Crystal record: LiNbRuPb (F-43m)

LiNbRuPb was derived from LiNbRuSi (F-43m) by replacing Si by Pb.

Method
PBEsol: plane-wave DFT (VASP), gave the structure
HSE06: hybrid DFT (VASP), relaxed for itself
PET-OMat-S+D3(BJ): machine-learned potential, relaxed for itself
r2SCAN: meta-GGA DFT (GPAW), relaxed for itself

Computing times, on virtual CPUs of a shared Intel Xeon server
Method | k-points | One run
PBEsol (VASP) | 8×8×8 | not given
r2SCAN (GPAW) | 8×8×8 | 50 s on 2 CPUs
r2SCANh (VASP) | 4×4×4 | not given
HSE06 (VASP) | 4×4×4 | not given
RPA@r2SCAN (VASP) | n/a | not given
PET-OMat-S+D3(BJ) | n/a | under 1 s on 1 CPU
PBEsol+DMFT (w2dynamics) | 16×16×16 | not given
One run is the wall time to compute the 4-atom cell from scratch, at fixed geometry with those k-points, plus any analysis of its bands, orbitals and charges, which differs between methods. Semilocal runs correct the energies, forces and stresses of r2SCANh (VASP) and HSE06 (VASP) for a coarse k-mesh, and a single run's time leaves them out. The RPA's time for a cell covers about twenty starts of its program, on the primitive cell and several k-meshes, which count as one run. DMFT's k-points and times are for primitive cells, which can have fewer atoms, and one run covers its bands and all the iterations of its loop.

Spin-orbit coupling is left out of the properties listed below, though the crystal holds Pb. The HSE06 k-mesh is coarse, which can put its gap about 0.05 eV off.

Structure
data_LiNbRuPb
_symmetry_space_group_name_H-M 'F-43m'
_symmetry_Int_Tables_number 216
_cell_length_a 6.35
_cell_length_b 6.35
_cell_length_c 6.35
_cell_angle_alpha 90
_cell_angle_beta 90
_cell_angle_gamma 90
loop_
_atom_site_label
_atom_site_fract_x
_atom_site_fract_y
_atom_site_fract_z
Li1 0 0 0
Pb1 0.25 0.25 0.75
Nb1 0.25 0.25 0.25
Ru1 0 0 0.5

Properties
Property | PBEsol | HSE06 | PET-OMat-S+D3(BJ) | r2SCAN
Band gap (eV) | 0.50 | 1.13 | n/a | 0.73
Formation energy (eV/atom) | −0.105 | −0.246 | −0.135 | −0.182
Volume per atom (Å³) | 16.00 | 16.01 | 16.00 | 16.32
Bulk modulus (GPa) | 155 | n/a | 156 | 152
Harmonic-mean electron mass (m_e) | 0.406 | 0.436 | n/a | 0.428
Harmonic-mean hole mass (m_e) | 0.62 | 0.55 | n/a | 0.61

In PBEsol the gap is indirect; the valence edge is mainly Ru d and Nb d; the conduction edge is mainly Nb d. GAM in the program VASP disagrees on the formation energy, giving 0.178 eV/atom. Dynamical mean-field theory (PBEsol+DMFT in w2dynamics; U = 3 eV and J = 0.48 eV on Nb d; U = 4.7 eV and J = 0.62 eV on Ru d) describes the paramagnet at 600 K. Such results depend on U and J, and a gap is typically 0.6 eV off. The paramagnet is an insulator, whose states are 77% Nb and Ru d just below the gap and 89% just above. It has a gap of about 0.6 eV and no large unscreened d moment.

Stability
At 0 K, PBEsol finds no imaginary vibration at the zone centre. The RPA's numerical error is about 5 meV per atom in a crystal with a clear gap and 15 in one without, or at times three times that, so it doesn't resolve smaller differences. In RPA@r2SCAN (VASP), at the PBEsol geometry and so with some strain energy, this crystal's formation energy from the elements is −0.165 eV/atom.